Relaxed structures: Sc3InN

A uniaxial stress strained Sc3InN along [111]. Positive strain is tensile. The atoms and the rest of the lattice relaxed, so that the only stress is the imposed one.

Sc3InN (Pm-3m), relaxed in r2SCAN+D3(BJ) (our DFT code):
{"group": "Pm-3m", "cell": {"a": 4.431}, "sites": [["In", "1a", 0, 0, 0], ["N", "1b", 0.5, 0.5, 0.5], ["Sc", "3c", 0, 0.5, 0.5]]}

Sc3InN (Pm-3m), relaxed in HISS (our DFT code):
{"group": "Pm-3m", "cell": {"a": 4.441}, "sites": [["In", "1a", 0, 0, 0], ["N", "1b", 0.5, 0.5, 0.5], ["Sc", "3c", 0, 0.5, 0.5]]}

Sc3InN (Pm-3m), -1% uniaxial strain along [111], relaxed in r2SCAN (our DFT code):
{"group": "R-3m", "cell": {"a": 6.311, "c": 7.639}, "sites": [["In", "3a", 0, 0, 0], ["N", "3b", 0, 0, 0.5], ["Sc", "9e", 0, 0.5, 0]]}

Sc3InN (Pm-3m), -1% uniaxial strain along [111], relaxed in PBEsol (our DFT code):
{"group": "R-3m", "cell": {"a": 6.257, "c": 7.571}, "sites": [["In", "3a", 0, 0, 0], ["N", "3b", 0, 0, 0.5], ["Sc", "9e", 0, 0.5, 0]]}

Sc3InN (Pm-3m), -1% uniaxial strain along [111], relaxed in LDA (VASP):
{"group": "R-3m", "cell": {"a": 6.199, "c": 7.501}, "sites": [["In", "3a", 0, 0, 0], ["N", "3b", 0, 0, 0.5], ["Sc", "9e", 0, 0.5, 0]]}

Sc3InN (Pm-3m), -1% uniaxial strain along [111], relaxed in r2SCAN+D3(BJ) (our DFT code):
{"group": "R-3m", "cell": {"a": 6.279, "c": 7.599}, "sites": [["In", "3a", 0, 0, 0], ["N", "3b", 0, 0, 0.5], ["Sc", "9e", 0, 0.5, 0]]}

Sc3InN (Pm-3m), -1% uniaxial strain along [111], relaxed in mBEEF (VASP):
{"group": "R-3m", "cell": {"a": 6.34, "c": 7.674}, "sites": [["In", "3a", 0, 0, 0], ["N", "3b", 0, 0, 0.5], ["Sc", "9e", 0, 0.5, 0]]}

Sc3InN (Pm-3m), -1% uniaxial strain along [111], relaxed in HSE06 (our DFT code):
{"group": "R-3m", "cell": {"a": 6.303, "c": 7.629}, "sites": [["In", "3a", 0, 0, 0], ["N", "3b", 0, 0, 0.5], ["Sc", "9e", 0, 0.5, 0]]}

Sc3InN (Pm-3m), -2% uniaxial strain along [111], relaxed in r2SCAN (our DFT code):
{"group": "R-3m", "cell": {"a": 6.324, "c": 7.561}, "sites": [["In", "3a", 0, 0, 0], ["N", "3b", 0, 0, 0.5], ["Sc", "9e", 0, 0.5, 0]]}

Sc3InN (Pm-3m), -2% uniaxial strain along [111], relaxed in PBEsol (our DFT code):
{"group": "R-3m", "cell": {"a": 6.27, "c": 7.495}, "sites": [["In", "3a", 0, 0, 0], ["N", "3b", 0, 0, 0.5], ["Sc", "9e", 0, 0.5, 0]]}

Sc3InN (Pm-3m), -2% uniaxial strain along [111], relaxed in LDA (VASP):
{"group": "R-3m", "cell": {"a": 6.213, "c": 7.425}, "sites": [["In", "3a", 0, 0, 0], ["N", "3b", 0, 0, 0.5], ["Sc", "9e", 0, 0.5, 0]]}

Sc3InN (Pm-3m), -2% uniaxial strain along [111], relaxed in r2SCAN+D3(BJ) (our DFT code):
{"group": "R-3m", "cell": {"a": 6.291, "c": 7.522}, "sites": [["In", "3a", 0, 0, 0], ["N", "3b", 0, 0, 0.5], ["Sc", "9e", 0, 0.5, 0]]}

Sc3InN (Pm-3m), -2% uniaxial strain along [111], relaxed in mBEEF (VASP):
{"group": "R-3m", "cell": {"a": 6.351, "c": 7.597}, "sites": [["In", "3a", 0, 0, 0], ["N", "3b", 0, 0, 0.5], ["Sc", "9e", 0, 0.5, 0]]}

Sc3InN (Pm-3m), -2% uniaxial strain along [111], relaxed in HSE06 (our DFT code):
{"group": "R-3m", "cell": {"a": 6.314, "c": 7.552}, "sites": [["In", "3a", 0, 0, 0], ["N", "3b", 0, 0, 0.5], ["Sc", "9e", 0, 0.5, 0]]}

Sc3InN (Pm-3m), -3% uniaxial strain along [111], relaxed in r2SCAN (our DFT code):
{"group": "R-3m", "cell": {"a": 6.336, "c": 7.484}, "sites": [["In", "3a", 0, 0, 0], ["N", "3b", 0, 0, 0.5], ["Sc", "9e", 0, 0.5, 0]]}

Sc3InN (Pm-3m), -3% uniaxial strain along [111], relaxed in PBEsol (our DFT code):
{"group": "R-3m", "cell": {"a": 6.283, "c": 7.419}, "sites": [["In", "3a", 0, 0, 0], ["N", "3b", 0, 0, 0.5], ["Sc", "9e", 0, 0.5, 0]]}

Sc3InN (Pm-3m), -3% uniaxial strain along [111], relaxed in LDA (VASP):
{"group": "R-3m", "cell": {"a": 6.227, "c": 7.35}, "sites": [["In", "3a", 0, 0, 0], ["N", "3b", 0, 0, 0.5], ["Sc", "9e", 0, 0.5, 0]]}

Sc3InN (Pm-3m), -3% uniaxial strain along [111], relaxed in r2SCAN+D3(BJ) (our DFT code):
{"group": "R-3m", "cell": {"a": 6.303, "c": 7.445}, "sites": [["In", "3a", 0, 0, 0], ["N", "3b", 0, 0, 0.5], ["Sc", "9e", 0, 0.5, 0]]}

Sc3InN (Pm-3m), -3% uniaxial strain along [111], relaxed in mBEEF (VASP):
{"group": "R-3m", "cell": {"a": 6.362, "c": 7.519}, "sites": [["In", "3a", 0, 0, 0], ["N", "3b", 0, 0, 0.5], ["Sc", "9e", 0, 0.5, 0]]}

Sc3InN (Pm-3m), -3% uniaxial strain along [111], relaxed in HISS (our DFT code):
{"group": "R-3m", "cell": {"a": 6.314, "c": 7.462}, "sites": [["In", "3a", 0, 0, 0], ["N", "3b", 0, 0, 0.5], ["Sc", "9e", 0, 0.5, 0]]}

Sc3InN (Pm-3m), -3% uniaxial strain along [111], relaxed in HSE06 (our DFT code):
{"group": "R-3m", "cell": {"a": 6.326, "c": 7.475}, "sites": [["In", "3a", 0, 0, 0], ["N", "3b", 0, 0, 0.5], ["Sc", "9e", 0, 0.5, 0]]}

Sc3InN (Pm-3m), -3% uniaxial strain along [111], other dimensions held, relaxed in r2SCAN (our DFT code):
{"group": "R-3m", "cell": {"a": 6.3, "c": 7.484}, "sites": [["In", "3a", 0, 0, 0], ["N", "3b", 0, 0, 0.5], ["Sc", "9e", 0, 0.5, 0]]}

Sc3InN (Pm-3m), -3% uniaxial strain along [111], other dimensions held, relaxed in PBEsol (our DFT code):
{"group": "R-3m", "cell": {"a": 6.245, "c": 7.419}, "sites": [["In", "3a", 0, 0, 0], ["N", "3b", 0, 0, 0.5], ["Sc", "9e", 0, 0.5, 0]]}

Sc3InN (Pm-3m), -3% uniaxial strain along [111], other dimensions held, relaxed in LDA (VASP):
{"group": "R-3m", "cell": {"a": 6.186, "c": 7.35}, "sites": [["In", "3a", 0, 0, 0], ["N", "3b", 0, 0, 0.5], ["Sc", "9e", 0, 0.5, 0]]}

Sc3InN (Pm-3m), -3% uniaxial strain along [111], other dimensions held, relaxed in r2SCAN+D3(BJ) (our DFT code):
{"group": "R-3m", "cell": {"a": 6.267, "c": 7.445}, "sites": [["In", "3a", 0, 0, 0], ["N", "3b", 0, 0, 0.5], ["Sc", "9e", 0, 0.5, 0]]}

Sc3InN (Pm-3m), -3% uniaxial strain along [111], other dimensions held, relaxed in mBEEF (VASP):
{"group": "R-3m", "cell": {"a": 6.329, "c": 7.519}, "sites": [["In", "3a", 0, 0, 0], ["N", "3b", 0, 0, 0.5], ["Sc", "9e", 0, 0.5, 0]]}

Sc3InN (Pm-3m), -3% uniaxial strain along [111], other dimensions held, relaxed in HSE06 (our DFT code):
{"group": "R-3m", "cell": {"a": 6.292, "c": 7.475}, "sites": [["In", "3a", 0, 0, 0], ["N", "3b", 0, 0, 0.5], ["Sc", "9e", 0, 0.5, 0]]}
